Relaxed structures: Na2ThP2

In Na2ThP2, every P atom was replaced by As or Sb. Each began in the structure of Na2ThP2, and the atoms and the lattice relaxed within its symmetry.

Na2ThP2 (P-3m1), relaxed in PBEsol+D4+SOC:
{"group": "P-3m1", "cell": {"a": 4.333, "c": 7.248}, "sites": [["Na", "2d", "1/3", "2/3", 0.3789], ["P", "2d", "1/3", "2/3", 0.7966], ["Th", "1a", 0, 0, 0]]}

Na2ThAs2 (P-3m1), relaxed in PBEsol+D4+SOC:
{"group": "P-3m1", "cell": {"a": 4.437, "c": 7.428}, "sites": [["As", "2d", "1/3", "2/3", 0.7948], ["Na", "2d", "1/3", "2/3", 0.3788], ["Th", "1a", 0, 0, 0]]}

Na2ThSb2 (P-3m1), relaxed in PBEsol+D4+SOC:
{"group": "P-3m1", "cell": {"a": 4.71, "c": 7.867}, "sites": [["Na", "2d", "1/3", "2/3", 0.3791], ["Sb", "2d", "1/3", "2/3", 0.7917], ["Th", "1a", 0, 0, 0]]}

Na2ThAs2 (P-3m1), held on the lattice of Na2ThP2, relaxed in r2SCAN:
{"group": "P-3m1", "cell": {"a": 4.386, "c": 7.377}, "sites": [["As", "2d", "1/3", "2/3", 0.7874], ["Na", "2d", "1/3", "2/3", 0.3839], ["Th", "1a", 0, 0, 0]]}

Na2ThAs2 (P-3m1), held on the lattice of Na2ThP2, relaxed in PBEsol+D4+SOC:
{"group": "P-3m1", "cell": {"a": 4.333, "c": 7.249}, "sites": [["As", "2d", "1/3", "2/3", 0.789], ["Na", "2d", "1/3", "2/3", 0.3839], ["Th", "1a", 0, 0, 0]]}
